Crystal record: Ga2InSbTe6 (Cm)

This crystal was modelled from Bi2InSbTe6 (Cm; itself made from Bi2Te3 by substitution) by replacing Bi by Ga.

Our DFT code relaxed the cell in r2SCAN+D3(BJ), with our DFT code's soft PAW datasets, plane waves to 500 eV, Gaussian smearing of 0.1 eV. That geometry also served for the hybrid HSE06+D3(BJ) (VASP). A copy was also relaxed with rVV10 (our DFT code).

Computing times, on virtual CPUs of a shared AMD EPYC server
Method | k-points | One run
r2SCAN+D3(BJ) (our DFT code) | 8×5×8 | 3.9 min on 2 CPUs
r2SCAN+D3(BJ) (VASP) | 8×5×8 | not given
rVV10 (our DFT code) | 8×5×8 | 2.3 min on 2 CPUs
HSE06+D3(BJ) (VASP) | 4×2×4 | not given
One run is the wall time to compute the 10-atom cell from scratch, at fixed geometry with those k-points, plus any analysis of its bands, orbitals and charges, which differs between methods. Semilocal runs correct the energies, forces and stresses of HSE06+D3(BJ) (VASP) for a coarse k-mesh, and a single run's time leaves them out.

A machine-learned potential finds that this structure, once disturbed, distorts and gains at least 13 meV per atom. Spin-orbit coupling is left out of the properties listed below, though the crystal holds Sb and Te. The HSE06+D3(BJ) k-mesh is coarse, which can put its gap about 0.05 eV off. The density of states is a broadened average over interpolated bands, and can be 20% or more from the value at the Fermi level itself.

The crystal is monoclinic, Cm (No. 8), with a = 21.044 Å, b = 4.122 Å, c = 7.263 Å, β = 95.2°. Its sites are In 2a (0.4035, 0, 0.787); Sb 2a (0.5845, 0, 0.204); Te 2a (0.1582, 0, 0.425), 2a (0.0091, 0, 0.924), 2a (0.3364, 0, 0.109), 2a (0.6845, 0, 0.918), 2a (0.4816, 0, 0.450), 2a (0.8265, 0, 0.601); Ga 2a (0.8962, 0, 0.316), 2a (0.1195, 0, 0.765).

Property | r2SCAN+D3(BJ) | HSE06+D3(BJ) | rVV10
Band gap (eV) | 0.18 | 0.38 | 0.00
Formation energy (eV/atom) | −0.243 | n/a | −0.160
Volume per atom (Å³) | 31.37 | n/a | 32.41
Density of states at E_F (states/eV per atom) | n/a | n/a | 0.17

r2SCAN in our DFT code has no result, as its electronic state failed the program's own checks.